Relaxed structures from a DFT study of Be on Ti's site in TiO2 (P42/mnm)

They can include metastable forms and reference structures, such as a clean host or a free molecule. Learned potentials proposed many of the starting structures, and made any amorphous part.

A periodic cell (BeO52Ti25, charge -2), relaxed in r2SCAN:
78
Lattice="9.1927 0 -2.9531 0 4.5963 -8.8593 4.5963 9.1927 0" pbc="T T T"
O 8.219 5.468 -10.408
Ti 11.527 11.471 -10.35
Ti 6.889 6.934 -10.321
O 10.098 8.295 -10.339
O 8.308 10.081 -10.344
O 10.088 12.884 -10.321
Ti 9.214 4.609 -9.019
Ti 4.619 4.584 -8.866
O 1.459 6.038 -8.863
O 5.981 6.011 -8.852
O 10.57 6.02 -8.859
O 3.222 7.82 -8.858
O 7.809 7.774 -8.866
Ti 9.197 9.229 -8.884
O 6.006 10.59 -8.855
O 10.592 10.594 -8.859
O 7.798 12.39 -8.852
O 12.382 12.397 -8.863
Ti 4.587 9.156 -8.802
O 5.507 3.707 -7.385
O 3.694 5.487 -7.369
O 8.286 5.489 -7.383
Ti 2.236 6.859 -7.432
Ti 6.929 6.858 -7.361
O 5.509 8.298 -7.375
O 10.101 8.298 -7.382
O 3.713 10.115 -7.373
O 8.299 10.077 -7.389
O 12.891 10.097 -7.38
Ti 6.846 11.514 -7.39
Ti 11.544 11.473 -7.392
O 0.967 3.63 -7.231
Ti 9.239 4.606 -5.971
O 3.247 3.171 -5.88
O 7.809 3.18 -5.903
Ti 4.58 4.597 -5.925
O 5.998 5.991 -5.905
O 10.594 5.996 -5.907
O 3.216 7.801 -5.899
O 7.8 7.794 -5.911
Ti 9.176 9.199 -5.927
O 6.032 10.551 -5.874
O 10.577 10.609 -5.917
Ti 4.65 9.177 -5.819
Ti 6.853 2.335 -4.454
Ti 2.344 6.963 -4.461
Ti 2.316 2.332 -4.419
O 0.91 3.694 -4.436
O 5.497 3.703 -4.42
O 10.098 3.698 -4.439
O 3.693 5.503 -4.434
O 8.303 5.491 -4.444
Ti 6.887 6.88 -4.404
Ti 11.475 6.888 -4.444
O 5.506 8.278 -4.408
O 10.094 8.293 -4.448
O 8.298 10.084 -4.415
O 12.815 10.067 -4.354
O 6.019 1.369 -2.953
O 3.212 3.21 -2.96
O 7.782 3.215 -2.955
Ti 9.17 4.601 -2.989
O 6.024 5.956 -2.971
O 10.602 5.985 -2.957
O 3.189 7.803 -2.953
O 7.841 7.761 -2.972
Ti 9.18 9.183 -2.957
Be 12.733 9.351 -2.953
O 1.379 1.413 -2.944
Ti 4.558 4.614 -2.933
O 12.321 7.852 -2.949
Ti 4.611 9.214 -2.777
O 5.559 8.227 -1.615
O 3.702 0.892 -1.489
O 5.49 3.703 -1.476
O 3.71 5.524 -1.469
Ti 6.852 6.936 -1.451
Ti 2.258 2.263 -1.433

A periodic cell (BeO52Ti25), relaxed in r2SCAN:
78
Lattice="9.1927 0 -2.9531 0 4.5963 -8.8593 4.5963 9.1927 0" pbc="T T T"
O 8.341 5.512 -10.464
Ti 6.986 6.91 -10.331
O 10.104 8.236 -10.35
O 8.319 10.089 -10.325
Ti 11.56 11.556 -10.308
O 10.109 12.896 -10.324
Ti 9.226 4.63 -9.007
Ti 4.611 4.648 -8.872
O 6.01 5.992 -8.862
O 10.609 6.03 -8.857
O 3.095 7.662 -8.867
O 7.821 7.777 -8.855
Ti 4.615 9.206 -8.873
O 5.979 10.602 -8.876
O 10.613 10.595 -8.871
O 12.387 12.433 -8.852
Ti 9.244 9.166 -8.846
O 7.826 12.374 -8.839
O 5.501 3.729 -7.383
O 3.666 5.494 -7.376
O 8.293 5.507 -7.369
Ti 6.883 6.86 -7.357
O 5.47 8.271 -7.386
O 10.11 8.289 -7.36
O 3.706 10.088 -7.369
O 8.299 10.054 -7.408
O 12.883 10.119 -7.387
Ti 6.877 11.535 -7.403
Ti 11.42 11.521 -7.383
Ti 11.415 6.831 -7.256
O 0.966 3.606 -7.186
Ti 2.447 7.027 -7.193
Ti 9.122 4.588 -5.952
O 3.264 3.16 -5.903
O 7.783 3.199 -5.907
Ti 4.561 4.584 -5.882
O 5.988 5.998 -5.892
O 7.774 7.801 -5.893
Ti 9.138 9.243 -5.894
Ti 4.689 9.26 -5.903
O 6.051 10.541 -5.885
O 10.535 10.642 -5.931
O 10.581 5.987 -5.848
O 3.24 7.819 -5.826
O 12.725 10.049 -4.453
Ti 6.889 2.287 -4.418
Ti 2.264 2.378 -4.416
O 10.067 3.613 -4.394
O 0.927 3.729 -4.421
O 5.486 3.73 -4.397
O 3.667 5.47 -4.406
O 8.294 5.479 -4.414
Ti 6.878 6.943 -4.41
O 5.489 8.298 -4.395
O 10.119 8.309 -4.44
O 8.304 10.083 -4.408
Ti 11.536 6.955 -4.335
Be 8.677 0.191 -3.042
O 1.357 1.424 -3.038
O 7.778 3.22 -2.957
Ti 9.257 4.603 -2.997
O 7.84 7.759 -2.966
O 12.441 7.873 -2.951
Ti 9.246 9.208 -2.972
Ti 4.496 9.252 -2.969
O 5.982 1.422 -2.93
O 3.187 3.152 -2.905
Ti 4.638 4.63 -2.931
O 10.621 6.012 -2.937
O 5.949 6.067 -2.885
O 3.246 7.753 -2.933
O 3.694 0.869 -1.482
Ti 2.276 2.229 -1.539
O 5.489 3.699 -1.458
Ti 7.024 6.877 -1.456
O 5.689 8.575 -1.456
O 3.669 5.466 -1.442
O 1.168 0.542 -0.53

A periodic cell (BeO52Ti25, charge +2), relaxed in r2SCAN:
78
Lattice="9.1927 0 -2.9531 0 4.5963 -8.8593 4.5963 9.1927 0" pbc="T T T"
O 8.363 5.591 -10.392
O 10.139 8.275 -10.363
O 10.092 12.868 -10.359
Ti 6.896 6.898 -10.317
O 8.388 10.049 -10.348
Ti 11.452 11.429 -10.271
Ti 4.589 4.589 -8.907
Ti 9.065 4.672 -8.909
O 1.381 6.021 -8.904
O 6.024 5.973 -8.877
O 10.623 5.953 -8.886
O 3.214 7.78 -8.896
O 7.808 7.805 -8.856
Ti 4.549 9.22 -8.917
O 6.038 10.539 -8.911
O 10.609 10.569 -8.853
O 7.742 12.405 -8.912
O 12.341 12.437 -8.865
Ti 9.293 9.02 -8.841
O 4.727 12.865 -8.778
Ti 2.337 6.853 -7.463
O 5.328 12.691 -7.486
O 5.457 3.685 -7.398
O 3.714 5.497 -7.42
O 8.299 5.525 -7.416
O 5.5 8.276 -7.418
O 10.134 8.256 -7.368
O 3.712 10.07 -7.385
O 8.349 10.073 -7.416
O 12.868 10.141 -7.45
Ti 6.988 11.374 -7.422
Ti 11.404 11.559 -7.358
Ti 6.868 6.9 -7.35
O 3.142 3.223 -5.969
Ti 4.647 9.147 -5.994
O 7.795 3.22 -5.933
Ti 4.579 4.614 -5.905
Ti 9.142 4.605 -5.919
O 5.987 6.005 -5.904
O 10.625 5.999 -5.928
O 3.22 7.776 -5.926
O 7.782 7.804 -5.903
Ti 9.175 9.205 -5.869
O 6.025 10.553 -5.94
O 10.632 10.568 -5.907
Ti 2.217 2.372 -4.48
O 0.872 3.694 -4.491
O 5.497 3.691 -4.465
O 10.116 3.713 -4.49
Ti 2.332 6.846 -4.523
Ti 11.488 6.871 -4.542
O 8.372 0.94 -4.399
Ti 6.93 2.276 -4.402
O 3.717 5.491 -4.438
O 8.321 5.506 -4.435
Ti 6.829 6.97 -4.385
O 5.462 8.328 -4.396
O 10.115 8.283 -4.42
O 8.321 10.09 -4.447
Ti 4.418 9.368 -3.081
Be 9.095 0.84 -2.969
O 1.4 1.359 -2.965
O 6.013 1.404 -2.96
O 3.192 3.189 -3.001
O 7.829 3.203 -2.976
Ti 4.619 4.529 -2.978
Ti 9.286 4.578 -3.034
O 10.646 6.029 -2.97
Ti 9.209 9.199 -2.978
O 5.983 6.025 -2.927
O 3.268 7.811 -2.921
O 7.744 7.827 -2.92
O 12.539 7.755 -2.893
O 3.718 0.913 -1.493
Ti 2.317 2.251 -1.529
O 5.504 3.691 -1.499
O 3.701 5.476 -1.506
Ti 7.1 6.674 -1.484

A periodic cell (BeO52Ti25, charge +1, atomic moments summing to 0.9 μB), relaxed in r2SCAN:
78
Lattice="9.1927 0 -2.9531 0 4.5963 -8.8593 4.5963 9.1927 0" pbc="T T T"
O 8.352 5.543 -10.408
O 10.126 8.273 -10.351
Ti 11.479 11.501 -10.397
O 10.061 12.874 -10.351
Ti 6.904 6.879 -10.344
O 8.34 10.015 -10.35
Ti 4.591 4.588 -8.903
Ti 9.054 4.675 -8.888
O 6.005 5.978 -8.881
O 10.605 5.96 -8.886
O 1.354 6.134 -8.895
O 3.226 7.789 -8.889
O 7.8 7.785 -8.863
Ti 4.574 9.232 -8.925
O 6.033 10.547 -8.884
O 7.821 12.348 -8.883
O 12.378 12.414 -8.896
Ti 9.339 9.07 -8.847
O 10.579 10.569 -8.848
O 5.262 13.079 -8.771
O 5.542 12.811 -7.508
O 5.48 3.705 -7.391
O 3.685 5.476 -7.411
O 8.267 5.506 -7.424
Ti 2.34 6.878 -7.423
Ti 6.877 6.941 -7.39
O 10.129 8.246 -7.371
O 5.493 8.282 -7.412
O 8.353 10.028 -7.399
O 3.707 10.088 -7.402
O 12.863 10.135 -7.448
Ti 7.051 11.333 -7.378
Ti 11.399 11.545 -7.414
O 10.58 5.979 -5.953
Ti 4.588 9.133 -6
O 3.182 3.185 -5.938
O 7.787 3.194 -5.933
Ti 4.604 4.639 -5.907
Ti 9.159 4.635 -5.914
O 5.971 6.012 -5.908
O 3.211 7.787 -5.921
O 7.776 7.788 -5.906
Ti 9.197 9.157 -5.859
O 6.004 10.575 -5.947
O 10.627 10.557 -5.916
Ti 2.204 2.354 -4.472
O 0.863 3.692 -4.494
O 5.509 3.696 -4.454
O 10.093 3.708 -4.507
O 8.302 10.077 -4.452
O 8.375 0.903 -4.39
Ti 6.945 2.27 -4.45
O 3.707 5.485 -4.442
O 8.28 5.488 -4.434
Ti 2.289 6.802 -4.45
Ti 11.539 6.928 -4.425
Ti 6.815 6.961 -4.383
O 5.458 8.331 -4.409
O 10.057 8.258 -4.422
Ti 4.414 9.353 -3.083
Be 9.113 0.798 -2.965
O 1.391 1.351 -2.953
O 5.99 1.391 -2.968
O 3.188 3.194 -3
O 7.813 3.173 -2.975
Ti 4.615 4.526 -2.988
Ti 9.253 4.561 -3.031
O 10.571 5.939 -2.967
O 12.273 7.729 -2.969
Ti 9.188 9.229 -2.974
O 5.961 6.041 -2.912
O 3.245 7.801 -2.939
O 7.723 7.821 -2.907
O 3.686 0.905 -1.479
Ti 2.312 2.286 -1.511
O 5.504 3.693 -1.506
O 3.691 5.473 -1.501
Ti 7.091 6.687 -1.457

A periodic cell (BeO52Ti25, charge -2), relaxed in r2SCAN:
78
Lattice="9.1927 0 -2.9531 0 4.5963 -8.8593 4.5963 9.1927 0" pbc="T T T"
Ti 11.511 11.528 -10.376
Ti 6.939 6.839 -10.344
O 10.063 8.27 -10.334
O 8.274 10.08 -10.339
O 10.073 12.893 -10.329
O 8.231 5.54 -10.234
Ti 9.154 4.57 -9.017
Be 0.857 4.476 -8.861
O 1.422 5.945 -8.856
O 10.575 5.978 -8.853
O 3.164 7.788 -8.852
Ti 9.192 9.191 -8.87
O 5.982 10.573 -8.858
O 7.79 12.373 -8.857
O 12.385 12.371 -8.861
Ti 4.588 4.605 -8.847
O 5.943 6.012 -8.843
O 7.752 7.817 -8.841
Ti 4.601 9.174 -8.822
O 10.553 10.581 -8.846
O 0.928 3.72 -7.466
O 5.476 3.703 -7.383
O 3.67 5.486 -7.373
O 8.262 5.5 -7.401
Ti 11.429 6.835 -7.352
Ti 2.277 6.897 -7.364
Ti 6.885 6.894 -7.392
O 5.465 8.29 -7.364
O 10.072 8.284 -7.376
O 3.671 10.074 -7.367
O 8.265 10.079 -7.38
O 12.856 10.087 -7.363
Ti 6.894 11.466 -7.362
Ti 11.443 11.465 -7.387
Ti 9.13 4.6 -5.975
O 3.181 3.184 -5.901
O 7.745 3.223 -5.927
Ti 4.581 4.593 -5.872
O 5.968 5.995 -5.899
O 10.551 5.984 -5.912
O 3.173 7.787 -5.898
O 7.767 7.789 -5.902
Ti 9.181 9.184 -5.887
O 5.957 10.604 -5.907
O 10.534 10.606 -5.92
Ti 4.531 9.183 -5.841
O 12.824 10.142 -4.537
Ti 2.231 2.308 -4.414
Ti 6.93 2.261 -4.413
O 0.876 3.687 -4.435
O 5.468 3.705 -4.424
O 10.059 3.677 -4.436
O 3.667 5.486 -4.424
O 8.262 5.487 -4.434
Ti 6.834 6.926 -4.425
Ti 11.532 6.915 -4.381
O 5.48 8.292 -4.423
O 10.073 8.297 -4.435
O 8.263 10.082 -4.428
O 5.967 1.398 -2.954
O 3.176 3.187 -2.951
O 7.768 3.196 -2.951
Ti 9.167 4.63 -2.988
O 3.197 7.768 -2.95
O 7.785 7.781 -2.953
O 1.381 1.387 -2.949
Ti 4.582 4.552 -2.918
O 5.959 6.006 -2.941
O 10.553 5.969 -2.949
O 12.324 7.738 -2.949
Ti 9.16 9.209 -2.943
Ti 4.543 9.182 -2.807
O 3.677 0.893 -1.478
Ti 2.234 2.309 -1.46
O 5.463 3.697 -1.465
O 3.668 5.479 -1.47
Ti 6.871 6.882 -1.477
O 5.544 8.322 -1.397

A periodic cell (BeO128Ti63, charge -2), relaxed in r2SCAN:
192
Lattice="-9.1927 -9.1927 0 9.1927 -9.1927 0 0 -9.1927 11.8124" pbc="T T T"
O 1.443 -16.934 0.003
O -1.427 -15.159 0
O 3.209 -15.166 0
Ti -0.019 -13.782 0
Ti 4.578 -13.797 0.003
O 1.383 -12.382 0
O -5.997 -10.588 0
O -1.406 -10.591 -0.001
O 3.18 -10.582 -0.001
O 7.711 -10.534 0
Ti -4.61 -9.189 0.004
Ti -0.011 -9.188 0.001
Ti 4.572 -9.184 0.004
Be 8.177 -9.046 0
O -3.213 -7.786 0
O 1.387 -7.792 -0.001
O 5.982 -7.806 0
O -1.411 -5.985 0
O 3.178 -5.992 0
Ti -0.01 -4.593 -0.001
Ti 4.555 -4.567 0.003
O -3.199 -3.205 0
O 1.393 -3.206 0
O -0.993 -17.511 1.399
Ti 2.247 -16.122 1.431
Ti -2.316 -16.055 1.487
O -3.716 -14.689 1.478
O 0.887 -14.672 1.475
O -5.494 -12.897 1.484
O -0.911 -12.881 1.483
O 3.687 -12.876 1.478
Ti -2.308 -11.487 1.476
Ti 2.284 -11.481 1.478
Ti 6.885 -11.497 1.472
Ti -6.951 -11.443 1.47
O -3.699 -10.086 1.473
O 0.889 -10.089 1.48
O 5.464 -10.09 1.48
O -5.501 -8.298 1.49
O -0.913 -8.288 1.477
O 3.679 -8.285 1.478
Ti -2.307 -6.892 1.476
Ti 2.283 -6.891 1.481
O -3.703 -5.49 1.483
O 0.883 -5.498 1.474
O -0.903 -3.68 1.477
O -8.248 -10.156 1.617
Ti -0.004 -18.378 2.799
O -1.398 -15.196 2.947
O -3.225 -16.975 2.96
O 1.362 -16.963 2.957
O 3.196 -15.174 2.973
Ti -4.617 -13.781 2.951
Ti -0.001 -13.78 2.953
Ti 4.566 -13.797 2.964
O -7.779 -12.434 2.976
O -3.207 -12.382 2.954
O 1.387 -12.388 2.953
O 5.98 -12.382 2.956
O -5.961 -10.614 2.978
O -1.409 -10.587 2.955
O 3.183 -10.582 2.955
O 7.766 -10.583 2.95
Ti -4.61 -9.203 2.957
Ti -0.012 -9.19 2.984
Ti 4.59 -9.188 2.953
O -3.206 -7.791 2.954
O 1.385 -7.791 2.956
O -1.407 -5.99 2.951
O 3.181 -5.993 2.958
Ti 0.005 -4.592 2.961
O 0.892 -19.29 4.422
O -0.925 -17.481 4.435
O 3.681 -17.486 4.428
Ti -2.296 -16.111 4.438
Ti 2.298 -16.07 4.405
O -3.699 -14.684 4.432
O 0.887 -14.681 4.432
O 5.493 -14.683 4.43
O -5.5 -12.893 4.442
O -0.913 -12.887 4.427
O 3.687 -12.88 4.437
O 8.284 -12.886 4.427
Ti -6.918 -11.477 4.42
Ti -2.308 -11.485 4.436
Ti 2.288 -11.48 4.437
Ti 6.883 -11.484 4.41
O -3.696 -10.083 4.442
O 0.891 -10.091 4.433
O 5.482 -10.084 4.432
O -0.914 -8.286 4.434
O 3.679 -8.291 4.435
Ti -2.301 -6.894 4.422
Ti 2.286 -6.898 4.446
O 0.881 -5.503 4.439
Ti -0.005 -18.382 5.838
O 1.385 -21.584 5.911
O -1.406 -19.785 5.903
O 3.191 -19.78 5.909
Ti 4.583 -18.38 5.909
O -3.216 -16.981 5.91
O 1.387 -16.985 5.901
O 5.976 -16.98 5.902
O -6.003 -15.186 5.908
O -1.409 -15.181 5.907
O 3.187 -15.186 5.905
O 7.782 -15.181 5.907
Ti -4.592 -13.789 5.894
Ti -0.015 -13.784 5.905
Ti 4.598 -13.79 5.923
Ti 9.176 -13.784 5.91
O -3.204 -12.383 5.907
O 1.385 -12.391 5.901
O 5.987 -12.384 5.904
O -1.405 -10.591 5.909
O 3.191 -10.587 5.904
Ti 4.581 -9.188 5.91
O 1.389 -7.792 5.912
Ti -0.006 -9.184 5.975
O -0.914 -22.081 7.386
Ti -2.307 -20.677 7.37
Ti 2.286 -20.675 7.373
O -3.695 -19.276 7.373
O 0.892 -19.285 7.38
O -5.511 -17.487 7.388
O -0.912 -17.481 7.378
O 3.678 -17.483 7.381
Ti -6.892 -16.072 7.407
Ti -2.298 -16.088 7.389
Ti 2.28 -16.089 7.365
Ti 6.895 -16.106 7.375
O -8.304 -14.681 7.381
O -3.699 -14.685 7.385
O 0.881 -14.694 7.375
O 5.491 -14.684 7.383
O -5.505 -12.881 7.378
O -0.908 -12.884 7.386
O 3.691 -12.893 7.372
Ti -2.306 -11.48 7.395
Ti 2.269 -11.475 7.391
O -3.71 -10.084 7.383
O 0.891 -10.097 7.388
O -0.926 -8.288 7.378
Ti -0.009 -18.382 8.83
O -5.997 -15.176 8.843
O 1.414 -12.433 8.835
O 3.231 -10.614 8.835
Ti -0.001 -22.978 8.862
O -3.208 -21.576 8.857
O 1.387 -21.582 8.858
O -1.408 -19.779 8.856
O 3.183 -19.776 8.857
Ti -4.609 -18.397 8.861
Ti 4.582 -18.381 8.862
O -7.831 -16.964 8.855
O -3.205 -16.985 8.859
O 1.384 -16.983 8.857
O 5.967 -16.975 8.855
O -1.406 -15.183 8.861
O 3.18 -15.186 8.855
O 7.794 -15.197 8.866
Ti -4.63 -13.801 8.853
Ti 0.004 -13.779 8.855
Ti 4.57 -13.777 8.866
O -3.212 -12.383 8.856
O -1.428 -10.582 8.862
Ti -0.009 -9.182 9.014
O 0.942 -10.156 10.194
O 0.886 -23.865 10.339
O -0.911 -22.074 10.33
O 3.687 -22.069 10.337
Ti -2.309 -20.68 10.328
Ti 2.283 -20.676 10.331
O -3.699 -19.278 10.342
O 0.889 -19.282 10.333
O 5.465 -19.284 10.334
O -5.502 -17.492 10.326
O -0.912 -17.481 10.336
O 3.679 -17.477 10.336
Ti -2.307 -16.085 10.332
Ti 2.285 -16.083 10.328
Ti 6.868 -16.058 10.323
O -3.703 -14.683 10.332
O 0.882 -14.689 10.34
O 5.477 -14.69 10.337
O -0.901 -12.874 10.337
O 3.697 -12.897 10.331
Ti -2.319 -11.495 10.332
Ti 2.24 -11.438 10.344
O 8.2 -17.512 10.414
Ti -6.946 -16.128 10.385
O -3.204 -21.579 11.811

A periodic cell (BeO128Ti63), relaxed in r2SCAN:
192
Lattice="-9.1927 -9.1927 0 9.1927 -9.1927 0 0 -9.1927 11.8124" pbc="T T T"
Ti -4.562 -13.813 0.044
Ti 0.009 -13.827 0.004
O -3.181 -12.398 0.004
O 1.399 -12.416 0.002
O -5.963 -10.6 0.033
O -1.382 -10.606 0.005
O 3.206 -10.61 0.003
Ti -4.579 -9.172 0.002
Ti 4.588 -9.193 0.002
O -3.195 -7.794 0.002
O 1.399 -7.792 0.003
O 5.962 -7.781 0.01
O -1.388 -5.988 0.008
O 3.208 -6 0.002
Ti 0.017 -4.58 0.003
O -3.173 -3.183 0.008
O -0.85 -17.477 1.336
Ti -2.249 -16.123 1.465
O -3.681 -14.694 1.487
O 0.905 -14.749 1.462
O -5.48 -12.915 1.481
O -0.889 -12.912 1.485
O 3.695 -12.916 1.469
Ti -6.926 -11.467 1.48
Ti -2.288 -11.502 1.492
Ti 2.303 -11.502 1.48
Ti 7.008 -11.382 1.45
O -3.675 -10.088 1.479
O 0.907 -10.101 1.476
O 5.512 -10.087 1.468
O -5.514 -8.305 1.486
O -0.899 -8.302 1.473
O 3.692 -8.301 1.482
Ti -2.285 -6.9 1.488
Ti 2.306 -6.894 1.484
O -3.707 -5.509 1.472
O 0.908 -5.492 1.471
O -0.868 -3.66 1.481
Ti 2.464 -15.957 1.658
O -8.227 -10.187 1.671
Ti 0.052 -18.338 2.801
O -3.17 -17.009 2.944
O 1.424 -16.955 2.944
O -1.376 -15.213 2.945
O 6.031 -12.364 2.929
O 3.205 -10.602 2.949
Ti -0.003 -9.192 2.936
Ti 4.609 -9.203 2.95
O 1.399 -7.795 2.945
O -1.396 -5.988 2.946
O 3.248 -15.153 3.028
Ti -4.597 -13.774 2.953
Ti 0.004 -13.8 2.958
Ti 4.718 -13.702 2.955
O -7.748 -12.447 2.99
O -3.192 -12.392 2.959
O 1.407 -12.412 2.955
O -5.935 -10.631 2.981
O -1.387 -10.604 2.959
O 7.794 -10.539 2.96
Ti -4.594 -9.231 2.959
O -3.203 -7.79 2.954
O 3.2 -5.999 2.954
Ti 0.022 -4.584 2.956
O 0.937 -19.28 4.433
O -0.879 -17.477 4.436
O 3.687 -17.506 4.439
Ti -2.279 -16.111 4.428
O -3.677 -14.701 4.433
O 0.907 -14.7 4.442
O 5.512 -14.663 4.432
O -0.896 -12.907 4.426
O 3.714 -12.867 4.425
O 8.3 -12.878 4.422
Ti -6.895 -11.484 4.435
Ti -2.287 -11.498 4.442
Ti 2.301 -11.494 4.437
Ti 6.917 -11.476 4.437
O -3.675 -10.092 4.442
O 0.901 -10.094 4.424
O 5.499 -10.101 4.43
O -0.903 -8.294 4.422
O 3.704 -8.295 4.42
Ti -2.299 -6.894 4.423
Ti 2.299 -6.893 4.414
O 0.89 -5.514 4.436
Ti 2.265 -16.139 4.535
O -5.472 -12.903 4.45
Ti -0.008 -18.419 5.826
O -1.382 -19.792 5.906
O -3.187 -16.991 5.906
O 1.392 -16.987 5.942
O 5.976 -16.974 5.897
O -5.986 -15.196 5.885
O -1.384 -15.19 5.915
O 3.204 -15.192 5.914
O 7.786 -15.179 5.903
Ti -9.19 -13.792 5.91
Ti -4.587 -13.819 5.889
Ti 0.016 -13.791 5.913
Ti 4.567 -13.759 5.909
O -7.791 -12.4 5.911
O -3.186 -12.4 5.921
O 1.396 -12.383 5.905
O 6 -12.381 5.902
O -5.969 -10.617 5.927
O -1.391 -10.604 5.91
O 3.19 -10.58 5.911
Ti -4.597 -9.202 5.911
Ti 0.003 -9.214 5.891
Ti 4.595 -9.186 5.9
O 1.4 -7.806 5.892
Ti -6.901 -16.107 7.344
O -0.899 -22.095 7.395
Ti -2.297 -20.705 7.396
Ti 2.299 -20.7 7.388
O -3.676 -19.287 7.368
O 0.913 -19.299 7.388
O -5.479 -17.486 7.381
O -0.893 -17.496 7.384
O 3.683 -17.5 7.381
Ti -2.267 -16.098 7.384
Ti 2.319 -16.075 7.445
Ti 6.847 -16.051 7.367
O -8.283 -14.685 7.37
O -3.692 -14.708 7.4
O 0.925 -14.661 7.405
O 5.49 -14.659 7.379
O -5.496 -12.923 7.397
O -0.897 -12.892 7.387
O 3.667 -12.889 7.383
Ti -2.304 -11.506 7.388
Ti 2.261 -11.436 7.404
O -3.675 -10.089 7.394
O 0.881 -10.074 7.386
O -0.935 -8.285 7.36
Ti -4.543 -18.392 8.848
Ti 0.008 -18.397 8.81
O -7.841 -16.967 8.764
O 5.936 -16.954 8.828
Ti -4.555 -13.772 8.844
O 3.24 -10.605 8.834
Ti -0.003 -23.012 8.866
O -3.197 -21.578 8.86
O 1.407 -21.616 8.874
O -1.389 -19.794 8.861
O 3.208 -19.807 8.865
Ti 4.592 -18.39 8.863
O -3.178 -16.992 8.867
O 1.398 -16.98 8.869
O -6.008 -15.233 8.88
O -1.384 -15.18 8.867
O 3.208 -15.186 8.872
O 7.783 -15.194 8.851
Ti 0.008 -13.756 8.867
Ti 4.593 -13.759 8.869
O -3.196 -12.387 8.875
O 1.353 -12.293 8.916
O -1.347 -10.618 8.865
Ti -0.109 -9.098 8.85
Ti -6.881 -16.141 10.249
O -0.882 -22.097 10.333
O 3.693 -22.113 10.349
Ti 2.29 -20.698 10.34
O -3.677 -19.291 10.346
O 0.911 -19.294 10.337
O 5.512 -19.274 10.331
O -5.487 -17.519 10.323
O -0.891 -17.493 10.341
O 3.683 -17.499 10.339
O 8.126 -17.529 10.305
Ti -2.26 -16.084 10.344
Ti 6.856 -16.091 10.322
O -3.699 -14.704 10.349
O 0.916 -14.669 10.338
O 5.474 -14.676 10.324
O 3.703 -12.865 10.343
O 1.093 -9.809 10.349
O 0.866 -23.974 10.36
Ti -2.272 -20.686 10.354
Ti 2.295 -16.088 10.366
O -0.906 -12.889 10.352
Ti 2.388 -11.478 10.365
Ti -2.255 -11.447 10.359
O -8.031 -17.859 11.279
Be 8.68 -18.177 11.716
O -1.427 -24.373 11.793
O 7.842 -19.703 11.789
Ti 0.012 -18.399 11.789
O -6.099 -15.318 11.797
Ti -4.544 -13.748 11.799
O 1.396 -12.358 11.797
